Relaxed structures: Hf2ZrTiS8

One point defect at a time was put into Hf2ZrTiS8: S vacancy (site 8 of 8); Hf vacancy (site 1 of 2). The perfect cell has 36 atoms. Its lattice was held, and the atoms relaxed.

A neutral S vacancy (site 8 of 8) in Hf2ZrTiS8 (P3m1), 36-atom cell, spin-polarized, relaxed in rVV10 (doubtful):
{"group": "P31m", "cell": {"a": 6.285, "c": 23.216}, "sites": [["Hf", "3c", 0, 0.6182, 0.743], ["Hf", "3c", 0, 0.6666, 0.9997], ["S", "1a", 0, 0, 0.0628], ["S", "1a", 0, 0, 0.3179], ["S", "1a", 0, 0, 0.5588], ["S", "2b", "1/3", "2/3", 0.0628], ["S", "2b", "1/3", "2/3", 0.3179], ["S", "2b", "1/3", "2/3", 0.5594], ["S", "2b", "1/3", "2/3", 0.8121], ["S", "3c", 0, 0.3025, 0.6843], ["S", "3c", 0, 0.3327, 0.9358], ["S", "3c", 0, 0.3333, 0.189], ["S", "3c", 0, 0.3334, 0.4428], ["Ti", "3c", 0, 0.666, 0.5004], ["Zr", "3c", 0, 0.6667, 0.2536]]}

A neutral S vacancy (site 8 of 8) in Hf2ZrTiS8 (P3m1), 36-atom cell, spin-polarized, relaxed in r2SCAN+D3(BJ)-ATM:
{"group": "P31m", "cell": {"a": 6.229, "c": 23.432}, "sites": [["Hf", "3c", 0, 0.6155, 0.2586], ["Hf", "3c", 0, 0.6666, 0.9999], ["S", "1a", 0, 0, 0.4425], ["S", "1a", 0, 0, 0.6831], ["S", "1a", 0, 0, 0.9382], ["S", "2b", "1/3", "2/3", 0.1903], ["S", "2b", "1/3", "2/3", 0.4421], ["S", "2b", "1/3", "2/3", 0.6831], ["S", "2b", "1/3", "2/3", 0.9382], ["S", "3c", 0, 0.3003, 0.3152], ["S", "3c", 0, 0.3329, 0.0623], ["S", "3c", 0, 0.3333, 0.5558], ["S", "3c", 0, "1/3", 0.8092], ["Ti", "3c", 0, 0.6661, 0.4995], ["Zr", "3c", 0, 0.6667, 0.7459]]}

A neutral Hf vacancy (site 1 of 2) in Hf2ZrTiS8 (P3m1), 36-atom cell, relaxed in r2SCAN+D3(BJ):
35
Lattice="0 6.2212 0 5.3877 3.1106 0 0 0 -23.2706" pbc="T T T"
Hf 1.942 2.956 -23.168
S 1.175 5.22 -22.478
S 5.056 4.855 -22.234
S 3.184 7.936 -21.526
S 3.402 4.018 -18.83
S 1.602 7.122 -18.815
S 5.206 7.119 -18.832
Zr 5.199 9.197 -17.354
Zr 1.61 2.977 -17.343
Zr 3.405 6.087 -17.347
S 1.61 5.053 -15.872
S 5.201 5.051 -15.872
S 3.41 8.163 -15.872
S 1.782 1.029 -12.955
S 3.578 4.145 -12.953
S 5.37 7.252 -12.955
Ti 1.796 3.079 -11.665
Ti 3.592 6.192 -11.588
Ti 5.385 9.299 -11.634
S 3.582 2.074 -10.304
S 1.785 5.182 -10.304
S 5.383 5.183 -10.303
S 1.951 1.183 -7.355
S 0.159 4.293 -7.357
S 3.749 4.293 -7.356
Hf 0.161 0.147 -5.902
Hf 1.955 3.258 -5.904
Hf 3.75 6.367 -5.908
S 3.759 2.224 -4.462
S 0.154 2.225 -4.445
S 1.957 5.328 -4.446
S 2.171 1.421 -1.717
S 0.296 4.503 -1.005
S 4.177 4.135 -0.761
Hf 3.407 6.399 -0.074

A neutral Hf vacancy (site 1 of 2) in Hf2ZrTiS8 (P3m1), 36-atom cell, relaxed in rVV10:
35
Lattice="0 6.2855 0 5.4434 3.1427 0 0 0 -23.2155" pbc="T T T"
Hf 1.963 2.99 -23.133
S 1.187 5.268 -22.391
S 5.111 4.898 -22.177
S 3.219 8.041 -21.458
S 3.431 4.067 -18.822
S 1.613 7.202 -18.805
S 5.256 7.198 -18.824
Zr 1.622 3.013 -17.315
Zr 3.436 6.155 -17.322
Zr 5.248 9.297 -17.332
S 1.621 5.111 -15.831
S 5.249 5.109 -15.83
S 3.441 8.253 -15.831
S 1.788 1.047 -12.95
S 3.613 4.205 -12.938
S 5.418 7.332 -12.944
Ti 1.839 3.071 -11.702
Ti 0.004 6.201 -11.616
Ti 3.655 6.217 -11.477
S 3.615 2.113 -10.258
S 1.798 5.255 -10.251
S 0.003 2.11 -10.249
S 1.975 1.194 -7.344
S 0.165 4.336 -7.346
S 3.792 4.335 -7.345
Hf 0.167 0.147 -5.869
Hf 1.979 3.29 -5.874
Hf 3.793 6.431 -5.879
S 0.159 2.247 -4.396
S 3.803 2.246 -4.413
S 1.982 5.381 -4.396
S 2.183 1.415 -1.737
S 0.289 4.558 -1.016
S 4.214 4.187 -0.801
Hf 3.436 6.463 -0.062

A neutral Hf vacancy (site 1 of 2) in Hf2ZrTiS8 (P3m1), 36-atom cell, relaxed in r2SCAN+D3(BJ)-ATM:
35
Lattice="0 6.2286 0 5.3942 3.1143 0 0 0 -23.4317" pbc="T T T"
Hf 1.949 2.959 -23.329
S 1.176 5.226 -22.643
S 5.063 4.865 -22.392
S 3.181 7.939 -21.683
S 3.41 4.019 -18.944
S 1.608 7.127 -18.929
S 5.215 7.125 -18.946
Zr 1.615 2.978 -17.459
Zr 3.413 6.091 -17.463
Zr 5.209 9.205 -17.468
S 1.616 5.056 -15.988
S 5.211 5.055 -15.988
S 3.417 8.169 -15.989
S 1.784 1.031 -13.036
S 3.582 4.15 -13.034
S 5.375 7.261 -13.035
Ti 1.791 3.093 -11.75
Ti 3.591 6.208 -11.666
Ti 5.387 9.321 -11.713
S 3.584 2.079 -10.385
S 1.786 5.188 -10.385
S 5.388 5.189 -10.385
S 1.952 1.184 -7.4
S 0.157 4.297 -7.402
S 3.752 4.298 -7.401
Hf 3.753 6.375 -5.953
Hf 0.159 0.147 -5.948
Hf 1.955 3.261 -5.95
S 0.153 2.227 -4.493
S 3.761 2.226 -4.508
S 1.957 5.334 -4.494
S 2.182 1.428 -1.72
S 0.297 4.503 -1.007
S 4.185 4.14 -0.755
Hf 3.41 6.406 -0.073
